Relaxed structures: InGaAsP

In InGaAsP, every Ga atom was replaced by B or Al. Each began in the structure of InGaAsP, and the atoms and the lattice relaxed within its symmetry.

InAlAsP (Pmn21), relaxed in PBEsol (VASP):
{"group": "Pmn2_1", "cell": {"a": 4.09, "b": 8.151, "c": 5.773}, "sites": [["Al", "2a", 0, 0.375, 0.0087], ["As", "2a", 0, 0.6147, 0.2687], ["In", "2a", 0, 0.8712, 0.9912], ["P", "2a", 0, 0.1327, 0.2314]]}

InAlAsP (Pmn21), held on the lattice of InGaAsP, relaxed in PBEsol (VASP):
{"group": "Pmn2_1", "cell": {"a": 4.08, "b": 8.155, "c": 5.764}, "sites": [["Al", "2a", 0, 0.3749, 0.0088], ["As", "2a", 0, 0.6146, 0.2685], ["In", "2a", 0, 0.8711, 0.9915], ["P", "2a", 0, 0.1326, 0.2312]]}
